Relaxed structures from a DFT study of Rh on In's site in ZnInGaO4 (R3m)

They can include metastable forms and reference structures, such as a clean host or a free molecule. Learned potentials proposed many of the starting structures, and made any amorphous part.

A periodic cell (Ga9In8O36RhZn9), relaxed in HSE06:
63
Lattice="-4.966 -8.6013 0 4.966 -8.6013 0 -1.6553 -4.7785 8.5883" pbc="T T T"
Zn -0.002 -17.202 0.005
O 0.015 -15.267 0.545
O 3.297 -9.583 0.545
O -1.647 -12.421 0.557
O 1.663 -12.429 0.586
O -3.296 -9.566 0.554
O 0.002 -9.567 0.556
O -1.674 -6.686 0.56
O 1.661 -6.694 0.562
O -0.013 -3.809 0.56
O 0.001 -17.202 2.411
Ga 0.006 -15.308 2.531
O -1.639 -14.341 2.533
Ga -1.648 -12.423 2.526
Ga 1.659 -12.425 2.54
O -3.306 -11.461 2.536
O 0.005 -11.471 2.521
Ga 0.003 -9.564 2.526
Ga 3.329 -9.553 2.531
Ga -3.324 -9.549 2.532
O -1.659 -8.608 2.535
O 1.668 -8.612 2.534
Ga -1.66 -6.691 2.531
Ga 1.662 -6.693 2.531
O 0.002 -5.735 2.499
Ga -0.001 -3.818 2.531
O 1.648 -14.342 2.563
O 3.313 -11.457 2.561
O -1.558 -18.098 4.504
O -0.003 -15.405 4.505
O -3.314 -15.289 4.483
O -4.961 -12.433 4.487
O -1.654 -12.425 4.481
O 1.657 -12.425 4.49
O 0.001 -9.558 4.481
O -3.405 -9.502 4.503
O -1.645 -6.69 4.487
Rh 0.001 -17.203 5.528
In -1.643 -14.356 5.533
In 1.647 -14.357 5.534
In 0 -11.468 5.55
In -3.318 -11.45 5.535
In 3.325 -11.449 5.535
In -1.675 -8.603 5.535
In 1.68 -8.601 5.533
In 0 -5.733 5.565
O -1.564 -16.298 6.557
O -3.301 -13.375 6.598
O -0.002 -13.387 6.589
O -1.662 -10.508 6.599
O 1.662 -10.506 6.589
O -4.961 -10.409 6.551
O -3.398 -7.7 6.551
O 0.002 -7.655 6.598
O -1.662 -4.773 6.605
Zn -0.001 -19.087 8.531
Zn -1.63 -16.262 8.546
Zn 1.632 -16.259 8.532
Zn -3.31 -13.38 8.574
Zn 0.002 -13.388 8.568
Zn -1.661 -10.51 8.586
Zn 1.662 -10.511 8.569
Zn 0.001 -7.647 8.574

A periodic cell (Ga9In8O36RhZn9, charge +4), relaxed in HSE06 with forces of up to 0.28 eV/Å left:
63
Lattice="-4.966 -8.6013 0 4.966 -8.6013 0 -1.6553 -4.7785 8.5883" pbc="T T T"
Zn -1.637 -8.563 0.007
Zn -3.22 -5.699 0.041
Zn 0.01 -5.713 0.03
Zn 3.305 -11.491 0.083
Zn 0.014 -11.463 0.203
O 0.023 -15.223 0.311
O -3.305 -9.58 0.38
O 3.237 -9.576 0.523
O -1.679 -12.447 0.611
O 1.659 -12.447 0.629
O -0.01 -9.537 0.581
O -1.629 -6.669 0.597
O 1.677 -6.697 0.562
O 0.037 -3.802 0.628
O -0.039 -17.19 2.236
Ga 0.011 -15.307 2.181
Ga -3.349 -9.516 2.233
O -0.004 -11.466 2.515
Ga -0.041 -9.548 2.544
Ga 3.302 -9.545 2.484
O -1.737 -8.614 2.54
Ga 1.693 -6.694 2.534
O -1.544 -14.401 2.646
O 1.6 -14.401 2.562
Ga 1.642 -12.454 2.577
Ga -1.65 -12.424 2.551
O 3.302 -11.44 2.634
Ga -1.651 -6.692 2.582
O 0.032 -5.726 2.591
Ga 0.021 -3.789 2.575
O -3.301 -11.318 2.722
O 1.658 -8.617 2.654
O 0.532 -16.044 4.421
O -3.71 -8.69 4.405
O -3.245 -15.279 4.536
O -1.658 -12.451 4.484
O 1.607 -12.505 4.496
O -4.943 -12.384 4.548
O -0.114 -9.566 4.479
O -1.642 -6.695 4.545
O -1.518 -18.082 4.616
In 1.6 -8.637 5.391
In -3.289 -11.576 5.541
In -0.021 -11.479 5.496
In 3.252 -11.494 5.453
In 1.713 -14.372 5.636
In -1.747 -14.284 5.586
In -1.643 -8.546 5.649
In 0 -5.741 5.571
Rh -0.101 -17.258 5.805
O -0.04 -13.512 6.5
O -1.782 -10.49 6.526
O 1.623 -10.505 6.501
O -4.86 -10.333 6.535
O -1.46 -16.28 6.569
O -3.33 -13.379 6.634
O 0.055 -7.669 6.58
O -1.651 -4.749 6.57
O -3.439 -7.745 6.707
Zn -0.03 -13.388 8.544
Zn 3.244 -13.407 8.515
Zn 1.608 -10.483 8.464
Zn 0.016 -7.684 8.527

A periodic cell (Ga9In8O36RhZn9, charge +3, net moment 3 μB), relaxed in HSE06:
63
Lattice="-4.966 -8.6013 0 4.966 -8.6013 0 -1.6553 -4.7785 8.5883" pbc="T T T"
Zn 0.029 -11.488 0.029
O 0.022 -15.259 0.491
O -1.654 -12.433 0.547
O -3.29 -9.569 0.526
O 0.01 -9.554 0.546
O 3.291 -9.59 0.493
O 1.664 -6.696 0.547
O 1.685 -12.441 0.599
O -1.673 -6.684 0.568
O -0.015 -3.809 0.569
O -0.012 -17.198 2.344
Ga 0.002 -15.31 2.484
O -1.623 -14.357 2.544
Ga -1.646 -12.425 2.527
O 0.004 -11.469 2.475
Ga 0.004 -9.565 2.531
Ga -3.324 -9.549 2.485
Ga 3.327 -9.549 2.494
O 1.688 -8.618 2.543
Ga -1.663 -6.695 2.549
Ga 1.666 -6.695 2.545
O 0.005 -5.736 2.544
O 1.625 -14.357 2.591
Ga 1.654 -12.424 2.555
O -3.306 -11.447 2.569
O 3.313 -11.43 2.587
O -1.67 -8.616 2.566
Ga 0 -3.811 2.55
O -1.46 -18.027 4.532
O -0.015 -15.533 4.529
O -3.287 -15.305 4.519
O -4.97 -12.394 4.531
O -1.637 -12.431 4.475
O 1.647 -12.42 4.488
O 0.013 -9.568 4.477
O -3.492 -9.45 4.512
O -1.681 -6.701 4.53
In -1.66 -14.336 5.531
In 1.657 -14.328 5.517
In -3.29 -11.473 5.506
In -0.003 -11.467 5.536
In 3.302 -11.473 5.52
In -1.642 -8.614 5.51
In 1.653 -8.596 5.534
Rh 0.004 -17.204 5.557
In 0.002 -5.735 5.583
O -4.955 -10.272 6.548
O -1.468 -16.354 6.577
O -3.301 -13.366 6.599
O 0.005 -13.427 6.56
O -1.69 -10.493 6.576
O 1.697 -10.493 6.56
O -3.51 -7.77 6.551
O -0.006 -7.659 6.599
O -1.672 -4.769 6.614
Zn -0.017 -13.374 8.542
Zn 1.646 -10.5 8.543
Zn -3.305 -13.37 8.565
Zn -4.945 -10.477 8.568
Zn -1.668 -10.504 8.581
Zn -3.332 -7.68 8.571
Zn -0.004 -7.656 8.566
Zn -1.652 -4.777 8.581

A periodic cell (Ga9In8O36RhZn9, charge +4, net moment 4 μB), relaxed in HSE06:
63
Lattice="-4.966 -8.6013 0 4.966 -8.6013 0 -1.6553 -4.7785 8.5883" pbc="T T T"
Zn 1.674 -14.303 0.056
Zn 0.012 -11.477 0.095
Zn 3.292 -11.502 0.058
O 0.007 -15.257 0.484
O -1.68 -12.413 0.544
O -3.287 -9.569 0.515
O 3.286 -9.582 0.486
O -0.025 -9.544 0.542
O 1.663 -12.43 0.6
O -1.656 -6.663 0.584
O 1.662 -6.695 0.555
O -0.022 -3.836 0.585
O 0.06 -17.236 2.29
Ga 0.011 -15.32 2.437
Ga 3.342 -9.551 2.442
Ga -1.647 -12.43 2.515
O -0.001 -11.467 2.467
Ga 0.009 -9.561 2.516
Ga 1.679 -6.704 2.517
O -1.61 -14.364 2.573
O 1.629 -14.361 2.577
Ga 1.649 -12.421 2.551
O -3.306 -11.436 2.553
O 3.32 -11.433 2.577
Ga -3.301 -9.561 2.631
O -1.679 -8.62 2.551
O 1.702 -8.626 2.57
Ga -1.656 -6.696 2.556
O 0.014 -5.742 2.625
Ga 0.006 -3.818 2.555
O -1.413 -18.023 4.526
O 0.003 -15.571 4.529
O -3.263 -15.319 4.536
O -4.958 -12.368 4.547
O -1.643 -12.415 4.458
O 1.646 -12.42 4.473
O -0.002 -9.572 4.458
O -1.698 -6.724 4.547
O -3.479 -9.459 4.574
In -1.655 -14.311 5.482
In 1.645 -14.323 5.483
In -3.273 -11.474 5.509
In -0.002 -11.467 5.516
In 3.294 -11.465 5.48
In -1.63 -8.629 5.512
In 1.635 -8.613 5.481
Rh -0.02 -17.19 5.649
In 0.007 -5.737 5.57
O -0.004 -13.44 6.528
O 1.706 -10.479 6.528
O -1.441 -16.37 6.577
O -3.302 -13.362 6.597
O -1.68 -10.498 6.572
O -4.968 -10.223 6.582
O -3.56 -7.785 6.582
O -0.008 -7.661 6.597
O -1.665 -4.772 6.583
Zn -0.025 -13.376 8.527
Zn -3.252 -13.296 8.549
Zn 3.193 -13.312 8.505
Zn 1.638 -10.494 8.525
Zn -1.648 -10.516 8.572
Zn -0.041 -7.735 8.55

A periodic cell (Ga9In8O36RhZn9, charge +3, net moment 3 μB), relaxed in DD-RSH-CAM:
63
Lattice="-4.966 -8.6013 0 4.966 -8.6013 0 -1.6553 -4.7785 8.5883" pbc="T T T"
Zn 1.671 -14.301 0
Zn 0.027 -11.483 0.037
Zn 3.289 -11.497 -0.001
Zn -0.008 -5.729 0.001
O 0.017 -15.307 0.562
O -1.654 -12.427 0.561
O 1.671 -12.434 0.612
O 0.003 -9.557 0.561
O 3.333 -9.563 0.566
O -3.341 -9.539 0.598
O -1.677 -6.681 0.587
O 1.661 -6.694 0.57
O -0.017 -3.808 0.587
O -0.005 -17.2 2.465
Ga 0.002 -15.207 2.481
Ga -1.642 -12.423 2.522
O 0.001 -11.468 2.501
Ga -3.23 -9.603 2.502
Ga 0.004 -9.568 2.524
Ga 3.237 -9.601 2.485
Ga -1.655 -6.691 2.544
Ga 1.659 -6.691 2.533
Ga 0.002 -3.82 2.543
O -1.637 -14.336 2.562
O 1.64 -14.337 2.599
Ga 1.646 -12.42 2.551
O -3.295 -11.467 2.575
O 3.303 -11.456 2.597
O -1.649 -8.614 2.573
O 1.662 -8.615 2.562
O 0.003 -5.734 2.565
O -1.452 -18.027 4.477
O -0.009 -15.55 4.478
O -3.271 -15.312 4.513
O -4.961 -12.382 4.52
O -1.638 -12.429 4.48
O 1.642 -12.42 4.484
O 0.009 -9.569 4.481
O -3.497 -9.444 4.481
O -1.685 -6.711 4.519
Rh 0.002 -17.208 5.538
In -1.663 -14.331 5.526
In 1.657 -14.331 5.494
In -3.291 -11.483 5.509
In 0 -11.468 5.533
In 3.301 -11.47 5.489
In -1.635 -8.606 5.514
In 1.648 -8.598 5.524
In 0.011 -5.739 5.54
O -1.446 -16.367 6.535
O 0.009 -13.444 6.538
O 1.712 -10.491 6.54
O -4.964 -10.257 6.521
O -3.521 -7.769 6.526
O -3.311 -13.373 6.59
O -1.701 -10.488 6.553
O -0.002 -7.646 6.59
O -1.661 -4.772 6.553
Zn -1.656 -4.779 8.499
Zn -3.306 -13.368 8.576
Zn -0.01 -13.377 8.551
Zn 1.647 -10.505 8.55
Zn -0.007 -7.655 8.575

A periodic cell (Ga9In8O36RhZn9, charge +2, net moment 2 μB), relaxed in DD-RSH-CAM:
63
Lattice="-4.966 -8.6013 0 4.966 -8.6013 0 -1.6553 -4.7785 8.5883" pbc="T T T"
Zn 1.672 -14.297 0.043
Zn 0.021 -11.481 0.041
Zn 3.293 -11.49 0
O 0.018 -15.269 0.48
O -3.292 -9.57 0.54
O 3.293 -9.579 0.521
O -1.655 -12.444 0.568
O 1.671 -12.431 0.622
O 0.002 -9.553 0.566
O -1.667 -6.67 0.589
O 1.659 -6.692 0.574
O -0.009 -3.815 0.584
O -0.001 -17.205 2.39
Ga 0.001 -15.33 2.413
Ga -1.641 -12.436 2.516
O -0.001 -11.466 2.503
Ga 0.001 -9.558 2.524
Ga -3.321 -9.547 2.477
Ga 3.326 -9.546 2.472
Ga 1.669 -6.695 2.537
Ga 0.004 -3.805 2.54
O -1.606 -14.375 2.568
O 1.61 -14.373 2.586
Ga 1.644 -12.427 2.554
O -3.3 -11.448 2.574
O 3.312 -11.439 2.589
O -1.673 -8.606 2.558
O 1.682 -8.613 2.564
Ga -1.661 -6.692 2.555
O 0.006 -5.725 2.572
O -1.504 -18.052 4.528
O -3.285 -15.286 4.515
O -1.634 -12.451 4.463
O -4.962 -12.358 4.534
O 1.637 -12.448 4.475
O -0.002 -9.564 4.474
O -3.457 -9.457 4.522
O -1.674 -6.687 4.521
O -0.003 -15.604 4.557
In -1.673 -14.339 5.548
In -3.266 -11.469 5.467
In -0.005 -11.473 5.516
In 3.276 -11.469 5.473
In -1.655 -8.607 5.519
In 1.657 -8.602 5.512
Rh -0.002 -17.197 5.556
In 1.672 -14.342 5.551
In 0.004 -5.727 5.562
O -0.003 -13.439 6.534
O 1.679 -10.516 6.533
O -4.957 -10.176 6.538
O -1.514 -16.342 6.561
O -3.309 -13.345 6.585
O -1.687 -10.517 6.559
O -3.446 -7.744 6.553
O 0.001 -7.656 6.58
O -1.654 -4.753 6.575
Zn 1.647 -10.513 8.533
Zn -3.307 -13.367 8.577
Zn -0.008 -13.383 8.555
Zn -1.658 -10.507 8.586
Zn 0.003 -7.656 8.568
Zn -1.649 -4.794 8.56

A periodic cell (Ga9In8O36RhZn9, charge +1, net moment 1 μB), relaxed in DD-RSH-CAM:
63
Lattice="-4.966 -8.6013 0 4.966 -8.6013 0 -1.6553 -4.7785 8.5883" pbc="T T T"
Zn -4.959 -8.606 -0.001
Zn -0.006 -5.731 0.004
O 0.018 -15.268 0.532
O 3.299 -9.584 0.532
O -1.651 -12.43 0.566
O 1.665 -12.43 0.606
O -3.29 -9.569 0.556
O 0.007 -9.558 0.566
O -1.679 -6.678 0.577
O 1.661 -6.694 0.575
O -0.021 -3.808 0.577
O 0.004 -17.204 2.404
Ga 0.005 -15.317 2.497
O -1.627 -14.353 2.55
Ga -1.647 -12.428 2.525
Ga 1.652 -12.422 2.547
O 0.001 -11.469 2.514
Ga -3.32 -9.551 2.511
Ga 0.008 -9.562 2.525
Ga 3.336 -9.548 2.497
O -1.66 -8.608 2.549
Ga -1.666 -6.691 2.541
Ga 1.664 -6.694 2.538
O -0.002 -5.732 2.527
Ga -0.004 -3.812 2.541
O 1.631 -14.348 2.586
O -3.307 -11.46 2.55
O 3.31 -11.44 2.584
O 1.685 -8.617 2.55
O -1.5 -18.042 4.525
O -0.024 -15.483 4.525
O -3.31 -15.291 4.496
O -4.97 -12.408 4.509
O -1.648 -12.432 4.478
O 1.653 -12.422 4.488
O 0.011 -9.559 4.478
O -3.428 -9.489 4.506
O -1.67 -6.695 4.509
Rh 0.007 -17.207 5.524
In -1.656 -14.35 5.53
In 1.65 -14.343 5.517
In -3.301 -11.457 5.511
In -0.003 -11.467 5.534
In 3.315 -11.459 5.517
In -1.659 -8.615 5.512
In 1.668 -8.593 5.53
In 0 -5.733 5.561
O -1.53 -16.318 6.548
O -4.944 -10.321 6.524
O -3.466 -7.759 6.524
O -3.304 -13.365 6.588
O 0.008 -13.407 6.555
O -1.665 -10.506 6.579
O 1.684 -10.504 6.555
O -0.008 -7.656 6.588
O -1.664 -4.772 6.587
Zn 0.001 -19.08 8.557
Zn -1.634 -16.259 8.58
Zn 1.626 -16.265 8.558
Zn -3.306 -13.375 8.58
Zn 0.002 -13.384 8.559
Zn 1.66 -10.512 8.56
Zn -0.002 -7.652 8.58

A periodic cell (Ga9In8O36RhZn9), relaxed in DD-RSH-CAM:
63
Lattice="-4.966 -8.6013 0 4.966 -8.6013 0 -1.6553 -4.7785 8.5883" pbc="T T T"
Zn -0.001 -17.202 0.008
Zn -0.005 -5.732 0.001
O 0.015 -15.267 0.555
O -1.648 -12.421 0.569
O 1.663 -12.429 0.596
O -3.295 -9.566 0.563
O 0.001 -9.566 0.569
O 3.297 -9.582 0.555
O -1.674 -6.687 0.57
O 1.662 -6.694 0.573
O -0.011 -3.809 0.57
O 0 -17.202 2.411
Ga 0.007 -15.307 2.532
O -1.64 -14.341 2.535
Ga -1.648 -12.423 2.53
Ga 1.659 -12.425 2.542
O -3.306 -11.461 2.535
O 0.005 -11.471 2.525
Ga 0.003 -9.563 2.53
Ga 3.328 -9.554 2.533
Ga -3.324 -9.549 2.532
O -1.659 -8.608 2.535
O 1.668 -8.612 2.536
Ga -1.659 -6.691 2.533
Ga 1.661 -6.693 2.534
O 0.002 -5.735 2.499
Ga -0.001 -3.819 2.532
O 1.649 -14.343 2.564
O 3.314 -11.458 2.563
O -1.553 -18.095 4.5
O -0.004 -15.408 4.499
O -3.311 -15.291 4.482
O -4.962 -12.43 4.485
O -1.656 -12.426 4.482
O 1.659 -12.426 4.489
O 0.001 -9.556 4.482
O -3.41 -9.5 4.497
O -1.647 -6.691 4.485
Rh 0.001 -17.199 5.534
In -1.639 -14.36 5.53
In 1.642 -14.361 5.53
In 0.001 -11.469 5.547
In -3.32 -11.445 5.53
In 3.326 -11.444 5.53
In -1.681 -8.605 5.53
In 1.685 -8.604 5.53
In 0 -5.733 5.558
O -1.566 -16.298 6.55
O -4.962 -10.409 6.541
O -3.396 -7.699 6.543
O -3.3 -13.374 6.583
O -0.002 -13.388 6.578
O -1.663 -10.508 6.587
O 1.662 -10.506 6.578
O 0.001 -7.656 6.582
O -1.663 -4.773 6.59
Zn -0.001 -19.088 8.535
Zn 1.632 -16.259 8.537
Zn -1.631 -16.261 8.552
Zn -3.309 -13.381 8.575
Zn 0.002 -13.388 8.571
Zn 1.663 -10.511 8.572
Zn 0.002 -7.646 8.574

A periodic cell (Ga9In8O36RhZn9, charge +4), relaxed in DD-RSH-CAM:
63
Lattice="-4.966 -8.6013 0 4.966 -8.6013 0 -1.6553 -4.7785 8.5883" pbc="T T T"
Zn -1.635 -8.568 0.01
Zn 0.006 -5.717 0.045
Zn 3.304 -11.488 0.086
Zn -3.225 -5.696 0.058
Zn 0.011 -11.464 0.235
O 0.019 -15.225 0.326
O -3.306 -9.579 0.387
O 3.245 -9.57 0.527
O -1.679 -12.448 0.625
O 1.66 -12.444 0.644
O -0.006 -9.537 0.599
O -1.635 -6.672 0.607
O 1.674 -6.698 0.575
O 0.034 -3.804 0.637
O -0.032 -17.191 2.248
Ga 0.004 -15.31 2.181
Ga -3.349 -9.52 2.228
O -0.008 -11.466 2.519
Ga -0.041 -9.546 2.549
Ga 3.306 -9.543 2.473
O -1.742 -8.617 2.537
Ga 1.687 -6.696 2.538
O -1.55 -14.405 2.64
O 1.595 -14.405 2.551
Ga 1.642 -12.453 2.578
Ga -1.655 -12.426 2.555
O 3.304 -11.434 2.631
Ga -1.656 -6.697 2.584
O 0.026 -5.729 2.594
Ga 0.017 -3.791 2.577
O -3.307 -11.323 2.704
O 1.665 -8.618 2.656
O 0.541 -16.064 4.436
O -3.717 -8.687 4.423
O -3.251 -15.281 4.536
O -1.67 -12.452 4.481
O 1.612 -12.5 4.484
O -4.942 -12.383 4.545
O -0.107 -9.56 4.471
O -1.653 -6.701 4.545
O -1.513 -18.079 4.624
In 3.25 -11.494 5.44
In 1.599 -8.64 5.383
In -0.024 -11.479 5.475
In 1.72 -14.36 5.636
In -1.755 -14.277 5.587
In -3.291 -11.585 5.557
In -0.005 -5.742 5.562
In -1.631 -8.544 5.653
Rh -0.095 -17.254 5.794
O -1.43 -16.272 6.535
O -0.037 -13.51 6.482
O -1.778 -10.486 6.509
O 1.619 -10.508 6.486
O -4.849 -10.316 6.513
O -3.335 -13.385 6.63
O 0.058 -7.667 6.574
O -1.648 -4.746 6.56
O -3.438 -7.742 6.701
Zn -0.028 -13.39 8.547
Zn 3.254 -13.4 8.511
Zn 1.608 -10.484 8.461
Zn 0.017 -7.685 8.531

A periodic cell (Ga9In8O36RhZn9, charge +4, net moment 4 μB), relaxed in DD-RSH-CAM:
63
Lattice="-4.966 -8.6013 0 4.966 -8.6013 0 -1.6553 -4.7785 8.5883" pbc="T T T"
Zn 0.003 -11.471 0.025
Zn 1.681 -14.325 0.218
Zn 3.315 -11.497 0.217
O 0.002 -15.268 0.516
O 3.292 -9.572 0.516
O -1.672 -12.427 0.552
O 1.658 -12.426 0.605
O -3.137 -9.657 0.564
O -0.006 -9.542 0.552
O -1.639 -6.689 0.607
O 1.647 -6.686 0.567
O 0.007 -3.838 0.608
O 0.07 -17.243 2.332
O 0.001 -11.469 2.449
Ga -0.003 -15.344 2.483
O -1.617 -14.373 2.541
O 1.63 -14.366 2.549
Ga -1.622 -12.446 2.495
Ga 1.634 -12.411 2.539
Ga 0.036 -9.575 2.495
Ga 3.355 -9.528 2.483
O 1.707 -8.616 2.541
Ga 1.662 -6.693 2.532
O -3.285 -11.443 2.626
O 3.324 -11.43 2.551
O -1.664 -8.636 2.625
Ga -1.652 -6.708 2.569
O -0.016 -5.724 2.617
Ga 0.016 -3.816 2.569
Ga -3.305 -9.56 2.664
O -1.56 -12.466 4.441
O 1.646 -12.419 4.443
O 0.084 -9.619 4.441
O -1.457 -18.029 4.515
O -0.013 -15.527 4.514
O -3.317 -15.288 4.497
O -4.963 -12.33 4.559
O -3.442 -9.48 4.619
O -1.735 -6.74 4.558
In 1.634 -14.292 5.441
In -3.18 -11.53 5.379
In 3.262 -11.471 5.441
In -1.536 -8.683 5.379
In -1.656 -14.35 5.496
In 1.669 -8.592 5.497
Rh -0.079 -17.157 5.58
In 0.028 -11.485 5.555
In 0.003 -5.735 5.55
O -1.584 -16.287 6.537
O 0.028 -13.433 6.538
O -3.294 -13.338 6.545
O -1.682 -10.496 6.532
O 1.716 -10.508 6.537
O -0.027 -7.68 6.546
O -0.138 -18.693 6.647
O 1.223 -16.332 6.648
O -1.668 -4.771 6.55
Zn -0.024 -13.371 8.547
Zn -3.187 -13.287 8.494
Zn 3.08 -13.246 8.461
Zn 1.636 -10.497 8.547
Zn -0.018 -7.798 8.495
Zn -1.653 -10.515 8.57

A periodic cell (Ga9In8O36RhZn9, charge +4, net moment 4 μB), relaxed in HSE06:
63
Lattice="-4.966 -8.6013 0 4.966 -8.6013 0 -1.6553 -4.7785 8.5883" pbc="T T T"
Zn 1.676 -14.306 0.073
Zn 0.016 -11.479 0.056
Zn 3.296 -11.503 0.072
O 0.007 -15.241 0.488
O -1.676 -12.411 0.543
O -3.211 -9.613 0.532
O 3.271 -9.59 0.487
O -0.023 -9.546 0.542
O 1.665 -12.431 0.585
O -1.656 -6.676 0.581
O 1.656 -6.692 0.553
O -0.011 -3.828 0.581
O 0.049 -17.231 2.27
Ga 0.009 -15.321 2.468
Ga -1.641 -12.429 2.515
O 0.006 -11.471 2.469
Ga 0.011 -9.567 2.515
Ga 3.341 -9.549 2.469
Ga 1.674 -6.7 2.525
O -1.614 -14.36 2.559
O 1.633 -14.356 2.568
Ga 1.649 -12.42 2.551
O -3.305 -11.44 2.584
O 3.317 -11.438 2.566
Ga -3.308 -9.558 2.599
O -1.676 -8.62 2.583
O 1.698 -8.625 2.559
Ga -1.657 -6.697 2.555
O 0.005 -5.736 2.614
Ga 0.006 -3.817 2.555
O -1.415 -18.033 4.519
O 0.01 -15.563 4.519
O -3.27 -15.315 4.524
O -1.624 -12.425 4.461
O 1.649 -12.421 4.478
O 0.016 -9.583 4.462
O -4.968 -12.365 4.554
O -3.485 -9.455 4.561
O -1.706 -6.717 4.554
In -1.653 -14.325 5.494
In 1.647 -14.315 5.494
In -3.263 -11.483 5.481
In 0 -11.468 5.529
In 3.288 -11.471 5.493
In -1.618 -8.634 5.483
In 1.647 -8.608 5.494
Rh -0.012 -17.196 5.634
In 0.005 -5.736 5.574
O 0.002 -13.437 6.537
O 1.707 -10.484 6.537
O -1.471 -16.352 6.566
O -3.296 -13.361 6.58
O -1.699 -10.487 6.566
O -4.971 -10.198 6.586
O -3.585 -7.795 6.585
O -0.007 -7.666 6.581
O -1.664 -4.773 6.605
Zn -0.033 -13.374 8.539
Zn -3.247 -13.308 8.531
Zn 3.145 -13.285 8.53
Zn 1.633 -10.488 8.54
Zn -0.029 -7.735 8.532
Zn -1.654 -10.512 8.57
